Relaxed structures: Mg2La3In

In Mg2La3In, one In atom in 4 was replaced by Cd, Sn or Tl. All runs used one cell of 24 atoms, in which the atoms and the lattice relaxed.

Mg2La3In (C2/m), relaxed in HISS:
{"group": "C2/m", "cell": {"a": 5.596, "b": 16.904, "c": 4.007, "beta": 90.02}, "sites": [["In", "2d", 0, 0.5, 0.5], ["La", "2a", 0, 0, 0], ["La", "4g", 0, 0.3354, 0], ["Mg", "4h", 0, 0.1722, 0.5]]}

Cd substituting for In in Mg2La3In (C2/m), 1 in 4, relaxed in r2SCAN:
{"group": "C2/m", "cell": {"a": 9.752, "b": 16.808, "c": 9.751, "beta": 110.13}, "sites": [["Cd", "2a", 0, 0, 0], ["In", "2d", 0, 0.5, 0.5], ["In", "4i", 0.2483, 0, 0.7517], ["La", "4i", 0.1246, 0.5, 0.8752], ["La", "4i", 0.1249, 0, 0.3751], ["La", "8j", 0.1248, 0.1638, 0.8752], ["La", "8j", 0.1254, 0.3363, 0.3747], ["Mg", "4g", 0, 0.3284, 0], ["Mg", "4h", 0, 0.172, 0.5], ["Mg", "8j", 0.2497, 0.3281, 0.7497]]}

Cd substituting for In in Mg2La3In (C2/m), 1 in 4, relaxed in PBEsol:
{"group": "C2/m", "cell": {"a": 9.568, "b": 16.506, "c": 9.57, "beta": 109.94}, "sites": [["Cd", "2a", 0, 0, 0], ["In", "2d", 0, 0.5, 0.5], ["In", "4i", 0.2495, 0, 0.7506], ["La", "4i", 0.1247, 0, 0.3743], ["La", "4i", 0.1255, 0.5, 0.8755], ["La", "8j", 0.1248, 0.1645, 0.8752], ["La", "8j", 0.1252, 0.3355, 0.3748], ["Mg", "4g", 0, 0.33, 0], ["Mg", "4h", 0, 0.1703, 0.5], ["Mg", "8j", 0.2494, 0.3295, 0.7495]]}

Cd substituting for In in Mg2La3In (C2/m), 1 in 4, relaxed in HSE06:
{"group": "C2/m", "cell": {"a": 9.746, "b": 16.822, "c": 9.746, "beta": 110.1}, "sites": [["Cd", "2a", 0, 0, 0], ["In", "2d", 0, 0.5, 0.5], ["In", "4i", 0.2483, 0, 0.7519], ["La", "4i", 0.1238, 0.5, 0.8752], ["La", "4i", 0.1249, 0, 0.3759], ["La", "8j", 0.1252, 0.165, 0.8747], ["La", "8j", 0.1254, 0.3353, 0.3748], ["Mg", "4g", 0, 0.3288, 0], ["Mg", "4h", 0, 0.1715, 0.5], ["Mg", "8j", 0.25, 0.3287, 0.7498]]}

Cd substituting for In in Mg2La3In (C2/m), 1 in 4, relaxed in HISS:
{"group": "C2/m", "cell": {"a": 9.784, "b": 16.871, "c": 9.779, "beta": 110.23}, "sites": [["Cd", "2a", 0, 0, 0], ["In", "2d", 0, 0.5, 0.5], ["In", "4i", 0.2478, 0, 0.7523], ["La", "4i", 0.1236, 0.5, 0.8751], ["La", "4i", 0.1251, 0, 0.3761], ["La", "8j", 0.1252, 0.1645, 0.8748], ["La", "8j", 0.1254, 0.3357, 0.3746], ["Mg", "4g", 0, 0.3279, 0], ["Mg", "4h", 0, 0.1724, 0.5], ["Mg", "8j", 0.2499, 0.172, 0.25]]}

Sn substituting for In in Mg2La3In (C2/m), 1 in 4, relaxed in r2SCAN:
{"group": "C2/m", "cell": {"a": 9.779, "b": 16.801, "c": 9.778, "beta": 110.59}, "sites": [["In", "2d", 0, 0.5, 0.5], ["In", "4i", 0.2447, 0.5, 0.2581], ["La", "4i", 0.1224, 0, 0.3697], ["La", "4i", 0.1288, 0.5, 0.8787], ["La", "8j", 0.1241, 0.3353, 0.3757], ["La", "8j", 0.1253, 0.1622, 0.875], ["Mg", "4g", 0, 0.3268, 0], ["Mg", "4h", 0, 0.171, 0.5], ["Mg", "8j", 0.2489, 0.3266, 0.7496], ["Sn", "2a", 0, 0, 0]]}

Sn substituting for In in Mg2La3In (C2/m), 1 in 4, relaxed in PBEsol:
{"group": "C2/m", "cell": {"a": 9.598, "b": 16.482, "c": 9.597, "beta": 110.28}, "sites": [["In", "2d", 0, 0.5, 0.5], ["In", "4i", 0.2453, 0.5, 0.2571], ["La", "4i", 0.1225, 0, 0.3699], ["La", "4i", 0.1288, 0.5, 0.8786], ["La", "8j", 0.1241, 0.335, 0.3757], ["La", "8j", 0.1252, 0.1628, 0.8751], ["Mg", "4g", 0, 0.3287, 0], ["Mg", "4h", 0, 0.1693, 0.5], ["Mg", "8j", 0.2492, 0.3286, 0.7499], ["Sn", "2a", 0, 0, 0]]}

Sn substituting for In in Mg2La3In (C2/m), 1 in 4, relaxed in HSE06:
{"group": "C2/m", "cell": {"a": 9.748, "b": 16.838, "c": 9.744, "beta": 110.27}, "sites": [["In", "2d", 0, 0.5, 0.5], ["In", "4i", 0.2443, 0.5, 0.2572], ["La", "4i", 0.1225, 0, 0.3702], ["La", "4i", 0.1288, 0.5, 0.8782], ["La", "8j", 0.1243, 0.3344, 0.3753], ["La", "8j", 0.1251, 0.1638, 0.8754], ["Mg", "4g", 0, 0.328, 0], ["Mg", "4h", 0, 0.1708, 0.5], ["Mg", "8j", 0.2485, 0.3272, 0.7489], ["Sn", "2a", 0, 0, 0]]}

Sn substituting for In in Mg2La3In (C2/m), 1 in 4, relaxed in HISS:
{"group": "C2/m", "cell": {"a": 9.767, "b": 16.904, "c": 9.766, "beta": 110.26}, "sites": [["In", "2d", 0, 0.5, 0.5], ["In", "4i", 0.2441, 0.5, 0.2579], ["La", "4i", 0.1225, 0, 0.3702], ["La", "4i", 0.1286, 0.5, 0.8784], ["La", "8j", 0.1242, 0.3346, 0.3753], ["La", "8j", 0.1252, 0.1634, 0.8753], ["Mg", "4g", 0, 0.3271, 0], ["Mg", "4h", 0, 0.1714, 0.5], ["Mg", "8j", 0.2485, 0.3264, 0.749], ["Sn", "2a", 0, 0, 0]]}

Tl substituting for In in Mg2La3In (C2/m), 1 in 4, relaxed in r2SCAN:
{"group": "C2/m", "cell": {"a": 9.76, "b": 16.844, "c": 9.756, "beta": 110.08}, "sites": [["In", "2d", 0, 0.5, 0.5], ["In", "4i", 0.2489, 0.5, 0.2511], ["La", "4i", 0.1243, 0.5, 0.8753], ["La", "4i", 0.1249, 0, 0.3756], ["La", "8j", 0.1249, 0.336, 0.3752], ["La", "8j", 0.1255, 0.1639, 0.8745], ["Mg", "4g", 0, 0.3277, 0], ["Mg", "4h", 0, 0.1719, 0.5], ["Mg", "8j", 0.2494, 0.3275, 0.7494], ["Tl", "2a", 0, 0, 0]]}

Tl substituting for In in Mg2La3In (C2/m), 1 in 4, relaxed in PBEsol:
{"group": "C2/m", "cell": {"a": 9.581, "b": 16.528, "c": 9.581, "beta": 109.88}, "sites": [["In", "2d", 0, 0.5, 0.5], ["In", "4i", 0.2492, 0.5, 0.2506], ["La", "4i", 0.1241, 0.5, 0.8749], ["La", "4i", 0.1251, 0, 0.376], ["La", "8j", 0.1249, 0.3354, 0.3751], ["La", "8j", 0.1254, 0.1648, 0.8745], ["Mg", "4g", 0, 0.3297, 0], ["Mg", "4h", 0, 0.1703, 0.5], ["Mg", "8j", 0.2495, 0.3294, 0.7494], ["Tl", "2a", 0, 0, 0]]}

Tl substituting for In in Mg2La3In (C2/m), 1 in 4, relaxed in HSE06:
{"group": "C2/m", "cell": {"a": 9.75, "b": 16.859, "c": 9.747, "beta": 110.08}, "sites": [["In", "2d", 0, 0.5, 0.5], ["In", "4i", 0.2486, 0.5, 0.2513], ["La", "4i", 0.1241, 0.5, 0.8753], ["La", "4i", 0.1248, 0, 0.3758], ["La", "8j", 0.1248, 0.3348, 0.3752], ["La", "8j", 0.1256, 0.1652, 0.8743], ["Mg", "4g", 0, 0.3282, 0], ["Mg", "4h", 0, 0.1714, 0.5], ["Mg", "8j", 0.2494, 0.3279, 0.7494], ["Tl", "2a", 0, 0, 0]]}

Tl substituting for In in Mg2La3In (C2/m), 1 in 4, relaxed in HISS:
{"group": "C2/m", "cell": {"a": 9.772, "b": 16.929, "c": 9.768, "beta": 110.07}, "sites": [["In", "2a", 0, 0, 0], ["In", "4i", 0.2485, 0, 0.7514], ["La", "4i", 0.1242, 0, 0.3752], ["La", "4i", 0.1249, 0.5, 0.8756], ["La", "8j", 0.1247, 0.1648, 0.8752], ["La", "8j", 0.1256, 0.3353, 0.3744], ["Mg", "4g", 0, 0.3278, 0], ["Mg", "4h", 0, 0.1727, 0.5], ["Mg", "8j", 0.2493, 0.173, 0.2493], ["Tl", "2d", 0, 0.5, 0.5]]}
